Crystal record: Cs5KSbAs (P-6m2)

Cs5KSbAs was built from Cs5KBi2 (P-6m2) by replacing Bi by As, then making a 1 + 1 superlattice of As and Sb (0001) planes.

Method
The geometry is from r2SCAN (VASP, 450 eV cutoff) under symmetry constraints. Single-point runs followed with the hybrid HSE06 (VASP). Values from PBEsol (VASP) and the machine-learned potential PET-OMat-S follow a separate relaxation.

Computing times, on virtual CPUs of a shared Intel Xeon server
Method | k-points | One run
r2SCAN (VASP) | 7×7×3 | not given
r2SCAN (GPAW) | 7×7×3 | 3 min on 8 CPUs
PBEsol (VASP) | 7×7×3 | not given
rSCAN (VASP) | 7×7×3 | not given
TM (VASP) | 7×7×3 | not given
HSE06 (VASP) | 4×4×2 | not given
PET-OMat-S | n/a | under 1 s on 1 CPU
One run is the wall time to compute the 8-atom cell from scratch, at fixed geometry with those k-points, plus any analysis of its bands, orbitals and charges, which differs between methods.

Spin-orbit coupling is left out of the properties listed below, though the crystal holds Sb. The density of states is a broadened average over interpolated bands, and can be 20% or more from the value at the Fermi level itself.

Properties
Property | r2SCAN | HSE06 | PBEsol | PET-OMat-S
Band gap (eV) | 0.13 | 0.34 | 0.00 | n/a
Formation energy (eV/atom) | −0.460 | n/a | −0.335 | −0.316
Volume per atom (Å³) | 50.87 | n/a | 48.22 | 52.80
Density of states within 0.4 eV of E_F (states/eV per atom) | n/a | n/a | 0.49 | n/a

TM in the program VASP disagrees on the density of states within 0.4 eV of E_F, giving 0.63 states/eV per atom.

Stability
At 0 K, PET-OMat-S finds almost no stiffness against one strain.

Structure
The crystal is hexagonal (P-6m2). Its primitive cell in extended XYZ format, in Å:
8
Lattice="6.3594 0 0 -3.1797 5.5074 0 0 0 11.6201" pbc="T T T"
K 0 0 5.81
Cs 0 0 0
Cs 0 3.672 3.914
Cs 0 3.672 7.706
Cs 3.18 1.836 1.99
Cs 3.18 1.836 9.63
Sb 0 3.672 0
As 3.18 1.836 5.81